Relaxed structures: Si2GeSn

In Si2GeSn, every Si atom was replaced by Ta or Pb. Each began in the structure of Si2GeSn, and the atoms and the lattice relaxed within its symmetry.

Ta2GeSn (P3m1), unstable to distortion according to a learned potential, relaxed in PBEsol:
{"group": "P3m1", "cell": {"a": 4.274, "c": 5.553}, "sites": [["Ge", "1a", 0, 0, 0.852], ["Sn", "1c", "2/3", "1/3", 0.1341], ["Ta", "1a", 0, 0, 0.3837], ["Ta", "1c", "2/3", "1/3", 0.6301]]}

Pb2GeSn (P3m1), unstable to distortion according to a learned potential, relaxed in PBEsol:
{"group": "P3m1", "cell": {"a": 3.997, "c": 9.399}, "sites": [["Ge", "1a", 0, 0, 0.9311], ["Pb", "1a", 0, 0, 0.6315], ["Pb", "1c", "2/3", "1/3", 0.3807], ["Sn", "1c", "2/3", "1/3", 0.0567]]}
